Crystal record: W4Ge3Si5 (Cm)

The starting structure is that of WSi2 (I4/mmm), with 3/8 of the Si replaced by Ge in one ordered arrangement.

How was it computed?
The DFT code relaxed the cell in PBEsol, with the DFT code's soft PAW datasets, plane waves to 420 eV, Gaussian smearing of 0.1 eV. A copy was also relaxed with the machine-learned potential MACE-MPA-0.

Computing times, on virtual CPUs of a shared Intel Xeon (Granite Rapids) server
Method | k-points | One run
PBEsol | 11×11×3 | 5.1 min on 1 CPU
r2SCAN | 11×11×3 | 4.7 min on 1 CPU
MACE-MPA-0 | n/a | under 1 s on 1 CPU
One run is the wall time to compute the 12-atom cell from scratch, at fixed geometry with those k-points, plus any analysis of its bands, orbitals and charges, which differs between methods.

The density of states is a broadened average over interpolated bands, and can be 20% or more from the value at the Fermi level itself.

What does the calculation predict?
Property | Method and value
Formation energy (eV/atom) | PBEsol gives −0.271, MACE-MPA-0 gives −0.191
Volume per atom (Å³) | PBEsol gives 13.93, MACE-MPA-0 gives 14.16
Bulk modulus (GPa) | MACE-MPA-0 gives 247
Density of states within 0.4 eV of E_F (states/eV per atom) | PBEsol gives 0.18

It has no band gap in PBEsol, and the states at the Fermi level are mainly W d.

What is known of its stability?
At 0 K, MACE-MPA-0 finds no imaginary vibration in a supercell of 48 atoms.

Where are the atoms?
The crystal is monoclinic (Cm). Its primitive cell in extended XYZ format, in Å:
12
Lattice="4.2922 -1.6212 -0.0165 4.2922 1.6212 -0.0165 -3.6473 0 12.0262" pbc="T T T"
Si 6.092 0 0.986
Si 4.955 0 5.027
Si 0.012 0 7.026
Si -2.419 0 8.006
Si 1.225 0 9.963
Ge 3.688 0 1.958
Ge -1.217 0 4.054
Ge -1.194 0 10.995
W -3.629 0 11.998
W 1.234 0 3.012
W 2.462 0 6.04
W 3.714 0 8.956